Relaxed structures: MgS

Films of MgS with (10-10) faces were cut to different thicknesses. Each has the bulk's composition, and bare surfaces. The in-plane lattice was held at the bulk's, and all atoms relaxed.

The (10-10) surface of MgS (P63mc), 3.5 Å film, relaxed in r2SCAN (VASP):
12
Lattice="4.0044 0 0 0 19.5142 0 0 0 15.3115" pbc="T T F"
S 0 15.373 4.89
Mg 0 13.211 5.711
S 2.002 12.036 6.237
Mg 0 16.716 6.634
Mg 2.002 9.78 6.73
S 0 8.502 6.962
S 0 18.259 8.349
Mg 2.002 0.023 8.581
Mg 0 6.959 8.677
S 2.002 2.278 9.075
Mg 0 3.454 9.601
S 0 5.616 10.421

The (10-10) surface of MgS (P63mc), 3.5 Å film, relaxed in PBEsol (VASP):
12
Lattice="4.0034 0 0 0 19.4861 0 0 0 15.3115" pbc="T T F"
S 0 15.384 5.104
Mg 0 13.221 5.947
S 2.002 12.062 6.532
S 0 8.428 6.641
Mg 2.002 9.748 6.635
Mg 0 16.666 6.908
Mg 0 6.923 8.404
Mg 2.002 0.005 8.677
S 0 18.171 8.67
S 2.002 2.319 8.78
Mg 0 3.478 9.365
S 0 5.641 10.207

The (10-10) surface of MgS (P63mc), 6.9 Å film, relaxed in r2SCAN (VASP):
24
Lattice="4.0044 0 0 0 19.5142 0 0 0 18.7787" pbc="T T F"
S 0 10.969 4.829
S 0 6.363 5.383
Mg 0 8.745 5.692
Mg 2.002 11.223 6.051
Mg 2.002 6.344 6.613
S 2.002 8.903 7.27
S 2.002 12.5 8.229
S 2.002 19.312 8.311
Mg 0 13.671 8.722
S 2.002 6.063 9.092
Mg 0 7.602 9.116
Mg 0 0.512 9.367
Mg 2.002 10.269 9.412
S 0 15.821 9.686
Mg 2.002 17.359 9.662
Mg 2.002 3.914 10.057
S 0 2.743 10.55
S 0 9.555 10.467
S 0 18.66 11.509
Mg 0 16.101 12.166
Mg 0 1.466 12.728
Mg 2.002 18.502 13.087
S 2.002 16.12 13.395
S 2.002 1.212 13.95

The (10-10) surface of MgS (P63mc), 6.9 Å film, relaxed in PBEsol (VASP):
24
Lattice="4.0034 0 0 0 19.4861 0 0 0 18.7787" pbc="T T F"
S 0 10.938 4.822
S 0 6.335 5.384
Mg 0 8.716 5.692
Mg 2.002 11.194 6.059
Mg 2.002 6.314 6.629
S 2.002 8.88 7.289
S 2.002 12.484 8.221
S 2.002 19.292 8.296
Mg 0 13.664 8.716
S 2.002 6.074 9.1
Mg 0 7.626 9.07
Mg 0 0.526 9.352
Mg 2.002 10.269 9.426
S 0 15.817 9.678
Mg 2.002 17.369 9.709
Mg 2.002 3.921 10.062
S 0 9.549 10.482
S 0 2.741 10.558
S 0 18.623 11.49
Mg 0 16.057 12.149
Mg 0 1.451 12.72
Mg 2.002 18.459 13.087
S 2.002 16.078 13.395
S 2.002 1.195 13.957

The (10-10) surface of MgS (P63mc), 10.4 Å film, relaxed in r2SCAN (VASP):
36
Lattice="4.0044 0 0 0 19.5142 0 0 0 22.2459" pbc="T T F"
S 0 8.921 6.072
S 0 15.939 6.339
Mg 0 13.692 6.548
Mg 2.002 10.007 6.748
S 2.002 12.369 7.201
S 2.002 2.204 7.865
Mg 0 7.62 7.995
Mg 2.002 19.437 8.285
Mg 0 16.129 8.625
S 0 5.442 8.938
Mg 0 2.902 8.954
S 0 18.521 9.287
S 2.002 8.61 9.425
Mg 2.002 12.845 9.64
S 2.002 15.255 9.809
Mg 2.002 6.078 10.154
Mg 0 9.609 10.708
S 0 12 10.785
S 0 2.243 11.461
Mg 0 19.366 11.538
Mg 2.002 15.835 12.092
S 2.002 5.498 12.437
Mg 2.002 3.088 12.606
S 2.002 18.368 12.821
S 0 8.764 12.959
Mg 0 12.659 13.292
S 0 15.199 13.308
Mg 0 6.372 13.621
Mg 2.002 9.68 13.961
Mg 0 17.378 14.251
S 2.002 11.961 14.381
S 2.002 2.612 15.044
Mg 2.002 0.25 15.498
Mg 0 3.935 15.698
S 0 6.182 15.906
S 0 18.678 16.174

The (10-10) surface of MgS (P63mc), 10.4 Å film, relaxed in PBEsol (VASP):
36
Lattice="4.0034 0 0 0 19.4861 0 0 0 22.2459" pbc="T T F"
S 0 8.905 6.049
S 0 15.93 6.322
Mg 0 13.677 6.564
Mg 2.002 9.971 6.794
S 2.002 12.346 7.206
S 2.002 2.215 7.852
Mg 0 7.582 7.958
Mg 2.002 19.428 8.336
Mg 0 16.107 8.613
S 0 5.426 8.949
Mg 0 2.884 8.973
S 0 18.49 9.325
S 2.002 8.606 9.385
Mg 2.002 12.829 9.633
S 2.002 15.24 9.798
Mg 2.002 6.08 10.164
Mg 0 9.595 10.667
S 0 11.987 10.782
S 0 2.244 11.464
Mg 0 19.338 11.579
Mg 2.002 15.823 12.082
S 2.002 5.497 12.448
Mg 2.002 3.086 12.613
S 0 8.747 12.921
S 2.002 18.349 12.861
Mg 0 12.627 13.273
S 0 15.169 13.297
Mg 0 6.364 13.633
Mg 2.002 9.685 13.91
Mg 0 17.325 14.288
S 2.002 11.958 14.394
S 2.002 2.603 15.04
Mg 2.002 0.228 15.452
Mg 0 3.934 15.682
S 0 6.187 15.923
S 0 18.648 16.197
